Relaxed structures: TiCrC2

Films of TiCrC2 with (10-10) faces were cut to different thicknesses. Each has the bulk's composition, and bare surfaces. Indices refer to the conventional cell of the ordered crystal (R-3m). On the cubic axes of the simpler crystal in which Ti and Cr aren't told apart, (10-10) is of the type {211}. The in-plane lattice was held at the bulk's, and all atoms relaxed.

The (10-10) surface of TiCrC2 (R-3m), 3.4 Å film, relaxed in PBE (VASP) (doubtful):
16
Lattice="14.5629 0 0 0 2.9581 0 0 0 15.5616" pbc="T T F"
C 1.849 0 6.636
Ti 10.068 1.479 6.665
C 12.387 1.479 6.794
C 8.691 0 6.863
Cr 3.03 1.479 6.949
C 5.2 1.479 7.132
Ti 14.559 1.479 7.103
Cr 7.153 1.479 7.571
Cr 12.264 0 7.991
C 14.217 0 8.43
Ti 4.858 0 8.458
Cr 1.825 0 8.612
C 10.726 1.479 8.699
C 7.03 0 8.767
Ti 9.349 0 8.897
C 3.005 1.479 8.925

The (10-10) surface of TiCrC2 (R-3m), 4.3 Å film, relaxed in PBE (VASP) (doubtful):
20
Lattice="14.5629 0 0 0 2.9581 0 0 0 16.4155" pbc="T T F"
Cr 2.079 1.479 6.316
C 6.484 1.479 6.438
Ti 5.187 0 6.83
C 12.127 1.479 6.878
C 1.072 0 7.039
Ti 9.944 1.479 7.161
C 3.618 1.479 7.311
C 8.632 0 7.596
Cr 12.045 0 7.956
Ti 0 1.479 8.208
Cr 7.281 1.479 8.208
Cr 2.518 0 8.459
C 5.931 0 8.82
C 10.944 1.479 9.105
Ti 4.619 1.479 9.254
C 13.491 0 9.376
C 2.436 1.479 9.537
Ti 9.375 0 9.585
C 8.079 1.479 9.978
Cr 12.484 1.479 10.099

The (10-10) surface of TiCrC2 (R-3m), 5.1 Å film, relaxed in PBE (VASP) (doubtful):
24
Lattice="14.5629 0 0 0 2.9581 0 0 0 17.2693" pbc="T T F"
C 11.779 1.479 6.374
C 6.273 1.479 6.675
Cr 2.46 1.479 6.756
Ti 9.681 1.479 6.828
C 1.332 0 7.011
Ti 5.007 0 7.33
C 8.518 0 7.501
Cr 11.925 0 7.478
Ti 0.031 1.479 7.927
Cr 7.267 1.479 8.149
C 3.637 1.479 8.173
C 10.882 1.479 8.552
C 13.39 0 8.718
Cr 2.442 0 9.121
C 6.072 0 9.096
Ti 9.677 0 9.343
C 1.191 1.479 9.769
Cr 12.347 1.479 9.791
Ti 4.701 1.479 9.94
C 8.376 1.479 10.258
Ti 0.028 0 10.441
Cr 7.248 0 10.513
C 3.436 0 10.595
C 12.492 0 10.895
